Relaxed structures: YVCoAu

Hydrostatic pressure was applied to YVCoAu. The atoms and the lattice relaxed at each pressure.

YVCoAu (Amm2), at 2.5 GPa, relaxed in PBE (VASP):
{"group": "Amm2", "cell": {"a": 4.397, "b": 3.219, "c": 10.542}, "sites": [["Au", "2b", 0.5, 0, 0.0882], ["Co", "2a", 0, 0, 0.9541], ["V", "2a", 0, 0, 0.6045], ["Y", "2b", 0.5, 0, 0.3532]]}

YVCoAu (Amm2), at 5 GPa, relaxed in PBE (VASP):
{"group": "Amm2", "cell": {"a": 4.369, "b": 3.179, "c": 10.451}, "sites": [["Au", "2b", 0.5, 0, 0.0877], ["Co", "2a", 0, 0, 0.9525], ["V", "2a", 0, 0, 0.6076], ["Y", "2b", 0.5, 0, 0.3522]]}

YVCoAu (Amm2), at 10 GPa, relaxed in PBE (VASP):
{"group": "Amm2", "cell": {"a": 4.318, "b": 3.116, "c": 10.3}, "sites": [["Au", "2b", 0.5, 0, 0.0871], ["Co", "2a", 0, 0, 0.9495], ["V", "2a", 0, 0, 0.6125], ["Y", "2b", 0.5, 0, 0.3509]]}
